Ti3InO (Cmmm)

Ti3InO was modelled from Ti3InN (Cmmm) by replacing N by O.

We optimised the atoms and lattice with plane-wave r2SCAN in our DFT code, keeping the symmetry. For comparison we relaxed it with PBEsol (our DFT code).

Computing times, on virtual CPUs of a shared AMD EPYC server
Method | k-points | One run
r2SCAN (our DFT code) | 4×4×10 | 58 s on 1 CPU
PBEsol (our DFT code) | 4×4×10 | 30 s on 1 CPU
MVS (VASP) | 4×4×10 | not given
r2SCAN+D3(BJ) (our DFT code) | 4×4×10 | 37 s on 1 CPU
HSE06 (our DFT code) | 4×4×10 | 76 s on 4 CPUs
HSEsol+SOC (our DFT code) | 4×4×10 | 3.1 min on 16 CPUs
PBEsol+DMFT (w2dynamics) | 12×6×6 | not given
One run is the wall time to compute the 10-atom cell from scratch, at fixed geometry with those k-points, plus any analysis of its bands, orbitals and charges, which differs between methods. DMFT's k-points and times are for primitive cells, which can have fewer atoms, and one run covers its bands and all the iterations of its loop.

The resistivity is only the part that phonons cause in a perfect, ordered crystal, by the Boltzmann equation with harmonic phonons and no thermal expansion. In tests, half of 74 compounds measured 1.1 to 2 times r2SCAN's value, or 1.2 to 2.1 times PBEsol's, in part from their defects. A quarter measured more, carbides often several times as much, and a few about a third less than was computed. Oxides are less sure: in IrO₂, both functionals give only about a quarter of a clean crystal's value. The mean over directions is the inverse of the mean conductivity, and is near a polycrystal's value.

The crystal is orthorhombic (Cmmm). Its primitive cell in extended XYZ format, in Å:
10
Lattice="4.2578 -5.702 0 4.2578 5.702 0 0 0 3.1293" pbc="T T T"
O 2.129 2.851 0
O 2.129 -2.851 0
Ti 4.258 -2.547 0
Ti 4.258 2.547 0
Ti 1.844 1.563 1.565
Ti 6.672 -1.563 1.565
Ti 1.844 -1.563 1.565
Ti 6.672 1.563 1.565
In 0 0 0
In 4.258 0 1.565

At 0 K, r2SCAN finds no imaginary vibration in a supercell of 160 atoms.

Property | Method and value
Formation energy (eV/atom) | r2SCAN gives −1.230, PBEsol gives −1.210
Volume per atom (Å³) | r2SCAN gives 15.19, PBEsol gives 14.83
Resistivity from phonons at 300 K (mean over directions), in μΩ cm | r2SCAN gives 59.6, PBEsol gives 57.4
Bulk modulus (GPa) | PBEsol gives 138

It has no band gap in r2SCAN, and the states at the Fermi level are mainly Ti d. It has none in HSE06 or HSEsol+SOC either. Dynamical mean-field theory (PBEsol+DMFT in w2dynamics; U = 4.6 eV and J = 0.57 eV on Ti d; a static U of 8 eV on O p) describes the paramagnet at 600 K. Such results depend on U and J, and some true Mott insulators stay metals. The paramagnet is a Fermi liquid. It has a mass enhancement of 1.3 and no large unscreened d moment.